Crystal record: Mo3SnS5Se3 (P3m1)

The starting structure is that of MoS2 (P6_3/mmc), with 3/8 of the S replaced by Se and 1/4 of the Mo replaced by Sn in one ordered arrangement.

Structure relaxed by PBE+D3(BJ) in the program VASP. Also run on that structure: the hybrid HSE06@PBE (GPAW). Relaxed separately: the machine-learned potential PET-OMAD-S+D3(BJ).

Computing times, on virtual CPUs of a shared server
Method | k-points | One run
PBE+D3(BJ) (VASP) | 9×9×1 | not given
HSE06@PBE (GPAW) | 5×5×1 | 3 min on 4 CPUs
PET-OMAD-S+D3(BJ) | n/a | under 1 s on 1 CPU
One run is the wall time to compute the 12-atom cell from scratch, at fixed geometry with those k-points, plus any analysis of its bands, orbitals and charges, which differs between methods.

The HSE06@PBE k-mesh misses a band edge, which was reached by a step of 0.38 eV along the PBE+D3(BJ) bands. The formation energy's elemental references include the S8 molecule.

Method | Band gap (eV) | Formation energy (eV/atom) | Volume per atom (Å³) | Bulk modulus (GPa)
PBE+D3(BJ) | 0.12 | −0.626 | 19.26 | n/a
HSE06@PBE | 0.61 | n/a | n/a | n/a
PET-OMAD-S+D3(BJ) | n/a | −0.697 | 18.11 | 68

At 0 K, PET-OMAD-S+D3(BJ) finds no imaginary vibration in a supercell of 48 atoms.

The crystal is trigonal (P3m1). Its primitive cell in extended XYZ format, in Å:
12
Lattice="1.6538 0 2.8645 1.6538 0 -2.8645 0 24.3909 0" pbc="T T T"
S 1.654 4.597 0.955
S 0 10.735 0
S 1.654 1.564 0.955
S 1.654 16.842 0.955
S 1.654 13.529 0.955
Se 0 7.558 0
Se 0 19.674 0
Se 0 23.005 0
Mo 0 3.082 0
Mo 1.654 9.237 0.955
Mo 1.654 21.341 0.955
Sn 0 15.182 0

Sn has 6 S at 2.53 Å.